Relaxed structures: C6Cl4S6Ru2

In C6Cl4S6Ru2 at 2 GPa, every Ru atom was replaced by Fe or Os. Each began in the structure of C6Cl4S6Ru2, and the atoms and the lattice relaxed at 2 GPa within its symmetry.

C6Cl4S6Ru2 (C2/m), at 2 GPa, relaxed in BEEF-vdW (VASP):
{"group": "C2/m", "cell": {"a": 12.612, "b": 8.192, "c": 8.705, "beta": 96.24}, "sites": [["C", "4i", 0.1965, 0, 0.9118], ["C", "8j", 0.096, 0.1634, 0.6832], ["Cl", "4g", 0, 0.2104, 0], ["Cl", "4i", 0.1301, 0, 0.3], ["Ru", "4i", 0.0552, 0, 0.8127], ["S", "4i", 0.1865, 0.5, 0.0222], ["S", "8j", 0.1371, 0.2991, 0.5851]]}

C6Cl4S6Ru2 (C2/m), at 2 GPa, relaxed in r2SCAN+rVV10+SOC (our DFT code):
{"group": "C2/m", "cell": {"a": 12.454, "b": 8.022, "c": 8.449, "beta": 100.67}, "sites": [["C", "4i", 0.1993, 0, 0.9337], ["C", "8j", 0.0976, 0.1644, 0.6866], ["Cl", "4g", 0, 0.2125, 0], ["Cl", "4i", 0.1333, 0, 0.314], ["Ru", "4i", 0.0559, 0, 0.8162], ["S", "4i", 0.1814, 0.5, 0.9834], ["S", "8j", 0.1411, 0.2987, 0.5875]]}

C6Cl4S6Fe2 (C2/m), at 2 GPa, relaxed in r2SCAN+rVV10 (our DFT code):
{"group": "C2/m", "cell": {"a": 12.122, "b": 7.643, "c": 8.692, "beta": 100.1}, "sites": [["C", "4i", 0.1908, 0, 0.9384], ["C", "8j", 0.0951, 0.1579, 0.7072], ["Cl", "4g", 0, 0.2099, 0], ["Cl", "4i", 0.1256, 0, 0.3087], ["Fe", "4i", 0.0543, 0, 0.8297], ["S", "4i", 0.1872, 0.5, 0.9815], ["S", "8j", 0.1404, 0.2866, 0.5997]]}

C6Cl4S6Fe2 (C2/m), at 2 GPa, relaxed in rVV10 (our DFT code):
{"group": "C2/m", "cell": {"a": 12.037, "b": 7.782, "c": 8.64, "beta": 99.76}, "sites": [["C", "4i", 0.1955, 0, 0.9365], ["C", "8j", 0.0971, 0.1594, 0.7027], ["Cl", "4g", 0, 0.2088, 0], ["Cl", "4i", 0.127, 0, 0.312], ["Fe", "4i", 0.0569, 0, 0.8259], ["S", "4i", 0.1813, 0.5, 0.9817], ["S", "8j", 0.1407, 0.2923, 0.5961]]}

C6Cl4S6Fe2 (C2/m), at 2 GPa, relaxed in BEEF-vdW (VASP):
{"group": "C2/m", "cell": {"a": 12.11, "b": 8.076, "c": 8.759, "beta": 93.63}, "sites": [["C", "4i", 0.1922, 0, 0.9062], ["C", "8j", 0.0935, 0.1571, 0.6966], ["Cl", "4g", 0, 0.2013, 0], ["Cl", "4i", 0.1237, 0, 0.2947], ["Fe", "4i", 0.0548, 0, 0.8208], ["S", "4i", 0.1863, 0.5, 0.0366], ["S", "8j", 0.1345, 0.2951, 0.5953]]}

C6Cl4S6Fe2 (C2/m), at 2 GPa, relaxed in r2SCAN+rVV10+SOC (our DFT code):
{"group": "C2/m", "cell": {"a": 12.121, "b": 7.643, "c": 8.691, "beta": 100.09}, "sites": [["C", "4i", 0.1908, 0, 0.9383], ["C", "8j", 0.0951, 0.1579, 0.7072], ["Cl", "4g", 0, 0.2099, 0], ["Cl", "4i", 0.1256, 0, 0.3087], ["Fe", "4i", 0.0543, 0, 0.8296], ["S", "4i", 0.1872, 0.5, 0.9816], ["S", "8j", 0.1404, 0.2867, 0.5997]]}

C6Cl4S6Os2 (C2/m), at 2 GPa, relaxed in r2SCAN+rVV10 (our DFT code):
{"group": "C2/m", "cell": {"a": 12.339, "b": 8.243, "c": 8.317, "beta": 99.28}, "sites": [["C", "4i", 0.2042, 0, 0.9296], ["C", "8j", 0.1015, 0.1644, 0.6799], ["Cl", "4g", 0, 0.203, 0], ["Cl", "4i", 0.1291, 0, 0.3125], ["Os", "4i", 0.0608, 0, 0.8108], ["S", "4i", 0.1771, 0.5, 0.9828], ["S", "8j", 0.1403, 0.3041, 0.5825]]}

C6Cl4S6Os2 (C2/m), at 2 GPa, relaxed in rVV10 (our DFT code):
{"group": "C2/m", "cell": {"a": 12.289, "b": 8.247, "c": 8.386, "beta": 99.46}, "sites": [["C", "4i", 0.2086, 0, 0.9331], ["C", "8j", 0.1038, 0.1662, 0.679], ["Cl", "4g", 0, 0.2058, 0], ["Cl", "4i", 0.1299, 0, 0.3139], ["Os", "4i", 0.0636, 0, 0.8108], ["S", "4i", 0.1725, 0.5, 0.9746], ["S", "8j", 0.1402, 0.306, 0.5781]]}

C6Cl4S6Os2 (C2/m), at 2 GPa, relaxed in BEEF-vdW (VASP):
{"group": "C2/m", "cell": {"a": 12.614, "b": 8.312, "c": 8.601, "beta": 93.83}, "sites": [["C", "4i", 0.1988, 0, 0.8999], ["C", "8j", 0.0977, 0.1647, 0.6731], ["Cl", "4g", 0, 0.2049, 0], ["Cl", "4i", 0.1274, 0, 0.2914], ["Os", "4i", 0.0579, 0, 0.8056], ["S", "4i", 0.1852, 0.5, 0.0358], ["S", "8j", 0.1352, 0.3044, 0.5747]]}

C6Cl4S6Os2 (C2/m), at 2 GPa, relaxed in r2SCAN+rVV10+SOC (our DFT code):
{"group": "C2/m", "cell": {"a": 12.33, "b": 8.247, "c": 8.317, "beta": 99.24}, "sites": [["C", "4i", 0.2044, 0, 0.9296], ["C", "8j", 0.1017, 0.1644, 0.6799], ["Cl", "4g", 0, 0.2026, 0], ["Cl", "4i", 0.129, 0, 0.3125], ["Os", "4i", 0.0609, 0, 0.8109], ["S", "4i", 0.177, 0.5, 0.9826], ["S", "8j", 0.1403, 0.3042, 0.5825]]}
